Relaxed structures from a DFT study of Ta on B's site in BP (F-43m); neutral

They can include metastable forms, forms that only their symmetry keeps from distorting, and reference structures, such as a clean host or a free molecule. Many lattices were held, and may come from another functional.

A supercell with the defect (31 B, 32 P and 1 Ta atoms, net moment 2 μB), relaxed in r2SCAN:
64
Lattice="0 9.0641 0 -9.0641 0 0 0 0 9.0641" pbc="T T T"
B -4.532 0 0.004
Ta 0 0 0.003
B -6.745 2.319 0
B -2.319 2.319 0.007
B -4.532 4.532 0.004
B 0 4.532 0.004
B -6.745 6.745 0.007
B -2.319 6.745 0
P -3.405 1.132 1.136
P -5.638 3.426 1.132
P -1.132 3.405 1.136
P -3.426 5.638 1.132
P -7.932 5.659 1.136
P -5.66 7.932 1.136
P -7.743 1.321 1.325
P -1.322 7.743 1.325
B -2.319 0.003 2.322
B -4.53 2.266 2.27
B -0.003 2.319 2.322
B -6.798 4.534 2.27
B -2.266 4.53 2.27
B -9.061 6.745 2.322
B -4.534 6.798 2.27
B -6.745 9.061 2.322
P -5.638 1.129 3.43
P -1.132 1.132 3.408
P -7.935 3.426 3.43
P -3.398 3.398 3.401
P -1.129 5.638 3.43
P -5.666 5.666 3.401
P -7.932 7.932 3.408
P -3.426 7.935 3.43
B -4.532 0 4.536
B 0 0 4.536
B -6.798 2.266 4.537
B -2.266 2.266 4.534
B -4.532 4.532 4.536
B 0 4.532 4.536
B -6.798 6.798 4.534
B -2.266 6.798 4.537
P -3.426 1.129 5.641
P -1.129 3.426 5.641
P -7.936 5.638 5.641
P -5.638 7.935 5.641
P -7.932 1.132 5.663
P -5.666 3.398 5.67
P -3.398 5.666 5.67
P -1.132 7.932 5.663
B -6.745 0.003 6.749
B -9.061 2.319 6.749
B -0.003 6.745 6.749
B -2.319 9.061 6.749
B -4.534 2.266 6.801
B -6.798 4.53 6.801
B -2.266 4.534 6.801
B -4.53 6.798 6.801
P -1.322 1.322 7.746
P -7.743 7.742 7.746
P -5.66 1.132 7.936
P -7.932 3.405 7.936
P -3.426 3.426 7.939
P -5.638 5.638 7.939
P -1.132 5.659 7.936
P -3.405 7.932 7.936

A supercell with the defect (107 B, 108 P and 1 Ta atoms, net moment 2 μB), relaxed in r2SCAN:
216
Lattice="0 13.5962 0 -13.5962 0 0 0 0 13.5962" pbc="T T T"
B -9.058 0 0
B -4.538 0 0
B -6.798 2.269 0
B -2.327 2.327 0.003
B 0 4.538 0
B -9.038 4.558 0
B -4.557 4.557 -0.001
B -11.328 6.798 0
B -6.798 6.798 0
B -2.268 6.798 0
B -9.039 9.039 -0.001
B -4.557 9.039 0.001
B 0 9.059 0
B -11.269 11.269 0.003
B -6.798 11.328 0
B -2.328 11.268 -0.001
P -7.928 1.135 1.135
P -3.411 1.132 1.134
P -10.155 3.441 1.132
P -5.67 3.404 1.134
P -1.133 3.41 1.133
P -12.462 5.668 1.135
P -7.92 5.676 1.134
P -3.404 5.669 1.134
P -10.192 7.927 1.134
P -5.676 7.92 1.134
P -1.135 7.928 1.135
P -12.464 10.186 1.134
P -7.927 10.192 1.134
P -3.441 10.155 1.133
P -10.186 12.463 1.133
P -5.668 12.461 1.135
P -12.269 1.327 1.327
P -1.326 12.27 1.326
B -6.798 0 2.268
B -2.328 0.001 2.328
B -9.054 2.271 2.271
B -4.537 2.268 2.267
B -0.003 2.327 2.327
B -11.325 4.542 2.271
B -6.797 4.536 2.268
B -2.267 4.537 2.267
B -9.061 6.799 2.268
B -4.535 6.797 2.268
B 0 6.798 2.268
B -11.329 9.06 2.267
B -6.799 9.061 2.268
B -2.271 9.054 2.271
B -9.059 11.329 2.267
B -4.542 11.325 2.271
B 0.001 11.268 2.328
B -11.269 13.593 2.327
P -10.156 1.132 3.441
P -5.67 1.133 3.405
P -1.134 1.132 3.411
P -12.464 3.441 3.441
P -7.927 3.403 3.403
P -3.399 3.398 3.399
P -10.193 5.669 3.403
P -5.665 5.664 3.401
P -1.134 5.669 3.404
P -12.463 7.926 3.405
P -7.932 7.931 3.401
P -3.404 7.926 3.404
P -10.198 10.197 3.399
P -5.67 10.192 3.404
P -1.133 10.155 3.441
P -12.464 12.462 3.411
P -7.927 12.462 3.404
P -3.441 12.463 3.441
B 0 0 4.538
B -11.325 2.271 4.542
B -6.797 2.269 4.535
B -2.267 2.268 4.537
B -9.062 4.534 4.533
B -4.532 4.532 4.532
B -11.327 6.799 4.535
B -6.798 6.798 4.533
B -2.268 6.797 4.535
B -9.064 9.065 4.532
B -4.534 9.063 4.534
B -11.329 11.329 4.537
B -6.799 11.328 4.535
B -2.271 11.325 4.542
B -9.039 0.001 4.557
B -4.557 -0.001 4.557
B 0.001 4.557 4.557
B -0.001 9.039 4.557
P -12.462 1.135 5.668
P -7.92 1.134 5.676
P -3.405 1.133 5.67
P -10.193 3.403 5.67
P -5.665 3.401 5.665
P -1.134 3.404 5.67
P -12.462 5.676 5.676
P -7.93 5.666 5.666
P -3.401 5.664 5.665
P -10.195 7.931 5.665
P -5.666 7.93 5.666
P -1.134 7.92 5.676
P -12.463 10.192 5.67
P -7.932 10.195 5.665
P -3.404 10.192 5.67
P -10.192 12.462 5.67
P -5.676 12.462 5.676
P -1.135 12.461 5.668
B -11.327 0 6.798
B -6.798 0 6.798
B -2.268 0 6.798
B -9.06 2.269 6.799
B -4.535 2.269 6.797
B 0 2.269 6.798
B -11.327 4.536 6.799
B -6.798 4.533 6.798
B -2.268 4.536 6.797
B -9.063 6.798 6.798
B -4.533 6.798 6.798
B 0 6.798 6.798
B -11.327 9.061 6.797
B -6.798 9.063 6.798
B -2.268 9.061 6.799
B -9.061 11.328 6.797
B -4.535 11.328 6.799
B 0 11.328 6.798
P -10.192 1.134 7.927
P -5.676 1.134 7.92
P -1.135 1.135 7.928
P -12.463 3.404 7.927
P -7.932 3.401 7.932
P -3.403 3.403 7.927
P -10.195 5.664 7.932
P -5.666 5.666 7.93
P -1.134 5.676 7.92
P -12.462 7.92 7.92
P -7.93 7.93 7.93
P -3.401 7.931 7.932
P -10.193 10.193 7.927
P -5.665 10.195 7.932
P -1.134 10.192 7.927
P -12.462 12.461 7.928
P -7.92 12.462 7.92
P -3.404 12.462 7.927
B -9.038 0 9.038
B -4.557 0.001 9.039
B 0 4.558 9.038
B 0.001 9.039 9.039
B 0 0 9.058
B -11.328 2.268 9.059
B -6.799 2.269 9.06
B -2.271 2.271 9.054
B -9.064 4.532 9.064
B -4.533 4.534 9.062
B -11.327 6.798 9.06
B -6.798 6.798 9.063
B -2.268 6.799 9.061
B -9.062 9.063 9.062
B -4.532 9.065 9.064
B -11.325 11.326 9.054
B -6.797 11.328 9.061
B -2.267 11.329 9.059
P -12.463 1.133 10.186
P -7.927 1.134 10.192
P -3.441 1.132 10.156
P -10.198 3.399 10.198
P -5.67 3.403 10.193
P -1.132 3.441 10.155
P -12.463 5.669 10.192
P -7.932 5.664 10.195
P -3.403 5.669 10.193
P -10.193 7.926 10.193
P -5.665 7.931 10.195
P -1.134 7.927 10.192
P -12.464 10.155 10.156
P -7.927 10.193 10.193
P -3.399 10.197 10.198
P -10.155 12.464 10.155
P -5.67 12.462 10.192
P -1.133 12.463 10.186
B -11.267 0.003 11.267
B -6.798 0 11.328
B -13.593 2.329 11.267
B -9.059 2.268 11.328
B -4.542 2.271 11.325
B -11.328 4.537 11.328
B -6.799 4.536 11.327
B -2.271 4.542 11.325
B -9.06 6.798 11.327
B -4.535 6.799 11.327
B 0 6.798 11.328
B -11.325 9.054 11.325
B -6.797 9.061 11.327
B -2.267 9.06 11.329
B -9.054 11.326 11.325
B -4.537 11.329 11.329
B -0.003 11.269 11.269
B -2.327 13.593 11.269
P -1.327 1.327 12.269
P -12.269 12.269 12.269
P -10.186 1.133 12.463
P -5.668 1.135 12.462
P -12.463 3.411 12.463
P -7.927 3.404 12.463
P -3.441 3.441 12.464
P -10.192 5.669 12.463
P -5.676 5.676 12.462
P -1.135 5.668 12.462
P -12.462 7.928 12.462
P -7.92 7.92 12.462
P -3.405 7.926 12.463
P -10.156 10.155 12.464
P -5.67 10.192 12.463
P -1.134 10.186 12.464
P -7.928 12.461 12.462
P -3.411 12.462 12.464
Ta -13.594 0.002 13.594
B -11.267 2.329 13.593

A supercell with the defect (31 B, 32 P and 1 Ta atoms, net moment 2 μB), relaxed in HSE06 with r2SCAN's correction to the forces for the k-mesh:
64
Lattice="0 9.0329 0 -9.0329 0 0 0 0 9.0329" pbc="T T T"
Ta 0 0 0
B -2.31 2.313 0.003
B -6.72 6.723 0.003
P -3.394 1.127 1.129
P -5.62 3.413 1.126
P -1.129 3.392 1.129
P -7.906 5.639 1.129
P -3.416 5.617 1.126
P -5.641 7.903 1.129
P -7.714 1.319 1.321
P -1.323 7.71 1.323
B -2.31 0.006 2.311
B -4.514 2.26 2.257
B -0.003 2.313 2.31
B -6.773 4.519 2.257
B -2.257 4.517 2.257
B -9.027 6.722 2.311
B -4.516 6.776 2.257
B -6.72 9.03 2.31
P -5.62 1.124 3.416
P -1.129 1.127 3.394
P -7.909 3.413 3.416
P -3.387 3.385 3.387
P -5.648 5.646 3.387
P -1.126 5.617 3.416
P -7.906 7.904 3.394
P -3.416 7.907 3.416
B -9.031 0.001 4.515
B -4.515 0.001 4.515
B -6.773 2.26 4.516
B -2.257 2.26 4.514
B -9.032 4.518 4.515
B -4.515 4.518 4.515
B -6.773 6.776 4.514
B -2.257 6.776 4.516
P -7.906 1.127 5.642
P -3.416 1.124 5.62
P -5.648 3.385 5.648
P -1.126 3.413 5.62
P -7.909 5.617 5.62
P -3.387 5.646 5.648
P -5.619 7.907 5.62
P -1.129 7.903 5.641
B -6.72 0.006 6.72
B -9.027 2.313 6.72
B -0.003 6.723 6.72
B -2.31 9.03 6.72
B -4.516 2.26 6.773
B -6.773 4.517 6.773
B -2.257 4.519 6.773
B -4.514 6.776 6.773
P -1.321 1.319 7.714
P -7.714 7.712 7.714
P -5.641 1.127 7.906
P -7.906 3.391 7.906
P -3.416 3.413 7.909
P -5.62 5.617 7.909
P -1.129 5.639 7.906
P -3.394 7.904 7.906
B -4.515 0.001 9.031
B -6.72 2.313 9.027
B -9.031 4.518 9.031
B -4.515 4.518 9.032
B -2.31 6.722 9.027

A supercell with the defect (31 B, 32 P and 1 Ta atoms, net moment 2 μB), relaxed in PBEsol with r2SCAN's correction to the forces for the k-mesh:
64
Lattice="0 9.0421 0 -9.0421 0 0 0 0 9.0421" pbc="T T T"
B -2.311 2.314 0.007
B -6.728 6.731 0.007
P -3.398 1.128 1.131
P -5.626 3.416 1.129
P -1.13 3.395 1.13
P -7.915 5.644 1.131
P -3.419 5.623 1.129
P -5.647 7.912 1.13
P -7.721 1.321 1.325
P -1.322 7.72 1.322
B -2.311 0.009 2.311
B -4.519 2.262 2.259
B -0.007 2.314 2.311
B -6.78 4.523 2.259
B -2.259 4.521 2.259
B -9.033 6.731 2.311
B -4.521 6.783 2.259
B -6.728 9.035 2.311
P -5.626 1.126 3.419
P -1.131 1.128 3.398
P -7.916 3.416 3.419
P -3.391 3.388 3.391
P -1.129 5.623 3.419
P -5.654 5.651 3.391
P -7.915 7.912 3.398
P -3.419 7.913 3.419
B -9.041 0.001 4.52
B -4.52 0.001 4.52
B -6.78 2.262 4.521
B -2.259 2.262 4.519
B -9.041 4.522 4.52
B -4.52 4.522 4.52
B -6.78 6.783 4.519
B -2.259 6.783 4.521
P -7.915 1.127 5.647
P -3.419 1.126 5.626
P -1.129 3.416 5.626
P -7.916 5.623 5.626
P -5.626 7.913 5.626
P -1.13 7.912 5.647
P -5.654 3.388 5.654
P -3.391 5.651 5.654
B -6.728 0.008 6.728
B -9.034 2.314 6.728
B -0.007 6.731 6.728
B -2.311 9.035 6.728
B -4.521 2.262 6.78
B -6.78 4.521 6.78
B -2.259 4.523 6.78
B -4.519 6.783 6.78
P -1.325 1.321 7.721
P -7.721 7.717 7.721
P -5.647 1.127 7.915
P -7.915 3.395 7.915
P -3.419 3.416 7.916
P -5.626 5.623 7.916
P -1.131 5.644 7.915
P -3.398 7.912 7.915
Ta -9.04 0.002 9.039
B -4.52 0.001 9.041
B -6.728 2.314 9.034
B -9.041 4.523 9.041
B -4.52 4.522 9.041
B -2.311 6.731 9.033
